Tetragonal CaOsO2S from first principles

CaOsO2S was derived from CaRuO2S (P4/mmm; itself made from CaRuO3 by substitution) by replacing Ru by Os.

How was it computed?
Quantum ESPRESSO relaxed the cell in PBE, with GBRV 1.5 ultrasoft PBE pseudopotentials, cutoffs of 45 Ry for the orbitals and 360 Ry for the density, and Gaussian smearing of 0.1 eV. A copy was also relaxed with the machine-learned potential MACE-MPA-0.

Computing times, on virtual CPUs of a shared server
Method | k-points | One run
PBE (Quantum ESPRESSO) | 9×9×7 | 2 min on 1 CPU
SCAN (VASP) | 9×9×7 | not given
MACE-MPA-0 | n/a | under 1 s on 1 CPU
One run is the wall time to compute the 5-atom cell from scratch, at fixed geometry with those k-points, plus any analysis of its bands, orbitals and charges, which differs between methods.

A machine-learned potential finds that this structure, once disturbed, distorts and gains at least 92 meV per atom. The density of states is a broadened average over interpolated bands, and can be 20% or more from the value at the Fermi level itself. The formation energy's elemental references include the S8 molecule.

Where are the atoms?
The crystal is tetragonal, P4/mmm (No. 123), with a = 3.847 Å, c = 5.309 Å. Its sites are O 2e (0, 1/2, 1/2); S 1c (1/2, 1/2, 0); Ca 1a (0, 0, 0); Os 1d (1/2, 1/2, 1/2).

What is known of its stability?
At 0 K, MACE-MPA-0 finds it unstable, with imaginary vibration at the zone centre (down to 160i cm⁻¹).

What does the calculation predict?
Property | PBE | MACE-MPA-0
Formation energy (eV/atom) | −1.244 | −1.395
Volume per atom (Å³) | 15.71 | 14.85
Bulk modulus (GPa) | n/a | 147
Density of states at E_F (states/eV per atom) | 0.42 | n/a

It has no band gap in PBE, and the states at the Fermi level are mainly Os d and O p.